Ta2WMoAl12 (Pmmm)

The starting structure is that of NbMoAl6 (P4/mmm), with Nb replaced by Ta and half of the Mo replaced by W in one ordered arrangement.

PBEsol: plane-wave DFT (VASP), gave the structure
PET-OMAD-S: machine-learned potential, relaxed for itself

Computing times, on virtual CPUs of a shared server
Method | k-points | One run
PBEsol (VASP) | 8×4×4 | 3.7 min on 2 CPUs
r2SCAN (VASP) | 8×4×4 | 5.9 min on 2 CPUs
PET-OMAD-S | n/a | under 1 s on 1 CPU
One run is the wall time to compute the 16-atom cell from scratch, at fixed geometry with those k-points, plus any analysis of its bands, orbitals and charges, which differs between methods.

The density of states is a broadened average over interpolated bands, and can be 20% or more from the value at the Fermi level itself. The orbitals' densities at the program's own Fermi level add up to more than the PBEsol density of states. Two such values in three are over 10% too low, and some by half. The k-mesh alone can make changes of about 3% in the density of states, so its trend here is hardly resolved.

The crystal is orthorhombic (Pmmm). Its primitive cell in POSCAR format:
Ta2WMoAl12
1.0
0 0 -3.8151
0 7.6252 0
8.3765 0 0
Al Mo Ta W
12 1 2 1
Direct
0.5 0.7505 0
0 0 0.5
0.5 0 0.7534
0 0.7501 0.2468
0 0.7501 0.7532
0.5 0 0.2466
0.5 0.2495 0
0 0.5 0.5
0.5 0.5 0.7529
0 0.2499 0.2468
0 0.2499 0.7532
0.5 0.5 0.2471
0 0.5 0
0.5 0.7501 0.5
0.5 0.2499 0.5
0 0 0

At 0 K, PET-OMAD-S finds it unstable against strain.

Formation energy (eV/atom): PBEsol gives −0.255, PET-OMAD-S gives −0.256
Volume per atom (Å³): PBEsol gives 15.23, PET-OMAD-S gives 15.18
Density of states within 0.4 eV of E_F (states/eV per atom): PBEsol gives 0.37

It has no band gap in PBEsol. The force field EAM has no result, as it relaxes the crystal to another structure.